Crystal record: HfTi2Si3 (C2)

This crystal was modelled from TiSi (Cmcm) by replacing 33.3% of the Ti by Hf in an ordered pattern.

We optimised the atoms and lattice with plane-wave r2SCAN in our DFT code, keeping the symmetry. We then ran RPA@r2SCAN (VASP) on the result. For comparison we relaxed it with the machine-learned potential SevenNet-0.

Computing times, on virtual CPUs of a shared AMD EPYC server
Method | k-points | One run
r2SCAN (our DFT code) | 6×5×5 | 1.7 min on 1 CPU
LAK (VASP) | 6×5×5 | not given
RPA@r2SCAN (VASP) | n/a | not given
SevenNet-0 | n/a | under 1 s on 1 CPU
One run is the wall time to compute the 12-atom cell from scratch, at fixed geometry with those k-points, plus any analysis of its bands, orbitals and charges, which differs between methods. The RPA's time for a cell covers about twenty starts of its program, on the primitive cell and several k-meshes, which count as one run.

The RPA's numerical error is about 5 meV per atom in a crystal with a clear gap and 15 in one without, or at times three times that, so it doesn't resolve smaller differences. The density of states is a broadened average over interpolated bands, and can be 20% or more from the value at the Fermi level itself.

The crystal is monoclinic (C2). Its primitive cell in fractional coordinates:
a, b, c = 5.113, 6.255, 6.255 Å; α, β, γ = 99.12°, 77.64°, 77.64°
Si 0.9167 0.4999 0.3334
Si 0.2571 0.824 0.6653
Si 0.5762 0.168 0.0094
Si 0.747 0.1732 0.332
Si 0.0863 0.5013 0.6601
Si 0.4167 0.8299 0.0035
Ti 0.9167 0.7731 0.0602
Ti 0.2488 0.1055 0.3945
Ti 0.5845 0.4388 0.7278
Ti 0.4167 0.5602 0.2731
Hf 0.7514 0.8986 0.6059
Hf 0.0819 0.2274 0.9348

Formation energy (eV/atom): r2SCAN gives −0.797, RPA@r2SCAN gives −0.689, SevenNet-0 gives −0.808
Volume per atom (Å³): r2SCAN gives 15.54, SevenNet-0 gives 15.70
Bulk modulus (GPa): r2SCAN gives 155, SevenNet-0 gives 131
Density of states within 0.4 eV of E_F (states/eV per atom): r2SCAN gives 0.39
Shear modulus (GPa): r2SCAN gives 98, SevenNet-0 gives 58

It has no band gap in r2SCAN, and the states at the Fermi level are mainly Ti d.

At 0 K, PBEsol in our DFT code finds no imaginary vibration at the zone centre. Its r2SCAN energy of mixing from TiSi and HfSi in the Cmcm structure is +21 meV/atom. In RPA@r2SCAN (VASP), at the r2SCAN geometry, this crystal's energy of mixing from TiSi and HfSi in the Cmcm structure is 17.4 meV/atom. Between two structures, the frozen 4f shell of Hf can add up to 5 meV per atom for each 1% by which their volumes differ.